Monoclinic Ta2CrS5Se from first principles

The starting structure is a calculated one, made by putting other elements into a structure from the Materials Project or the Crystallography Open Database and relaxing it with the learned potential PET-OMat.

How was it computed?
We optimised the atoms and lattice with plane-wave r2SCAN+D3(BJ) in our DFT code, keeping the symmetry. We then ran the hybrid HSE06+D3(BJ) (our DFT code) on the result.

Computing times, on virtual CPUs of a shared AMD EPYC server
Method | k-points | One run
r2SCAN+D3(BJ) (our DFT code) | 6×6×5 | 3.3 min on 1 CPU
r2SCAN+D3(BJ) (GPAW) | 6×6×5 | not given
r2SCAN (our DFT code) | 6×6×5 | 1.9 min on 1 CPU
OFR2 (VASP) | 6×6×5 | not given
HSE06+D3(BJ) (our DFT code) | 6×6×5 | 5.2 min on 8 CPUs
HISS (our DFT code) | 6×6×5 | 3.4 min on 8 CPUs
One run is the wall time to compute the 9-atom cell from scratch, at fixed geometry with those k-points, plus any analysis of its bands, orbitals and charges, which differs between methods.

r2SCAN+D3(BJ) tends to overstate a metal's moments. The formation energy's elemental references include the S8 molecule. HSE06+D3(BJ) tends to make a metal's bands too wide and its moments too large, so a GGA is often nearer to measurement. Bulk Ta2CrS5Se was computed with parallel spins. At its relaxed geometry under rVV10, the lower of two antiparallel starts ends within 15 meV per magnetic atom, so the true order is left open. That test may not hold for r2SCAN+D3(BJ), which finds much larger moments.

Where are the atoms?
The crystal is monoclinic (Cm). Its primitive cell in extended XYZ format, in Å:
9
Lattice="2.863 -4.9404 -0.001 2.863 4.9404 -0.001 -1.8494 0 6.1725" pbc="T T T"
S 1.984 0 4.69
S 0.902 -1.612 1.51
S 0.902 1.612 1.51
S 1.92 3.324 4.639
S 1.92 -3.324 4.639
Cr 3.875 0 6.16
Se 3.833 0 1.666
Ta 0.97 -1.665 6.162
Ta 0.97 1.665 6.162

What does the calculation predict?
Property | Method and value
Formation energy (eV/atom) | r2SCAN+D3(BJ) gives −1.084
Spin moment per atom (μB) | r2SCAN+D3(BJ) gives 0.22, HSE06+D3(BJ) gives 0.22
Volume per atom (Å³) | r2SCAN+D3(BJ) gives 19.40

It has no band gap in r2SCAN+D3(BJ), and the states at the Fermi level are mainly Ta d and Cr d. It has none in HSE06+D3(BJ) or HISS either.

What is known of its stability?
At 0 K, rVV10 in our DFT code finds no imaginary vibration at the zone centre.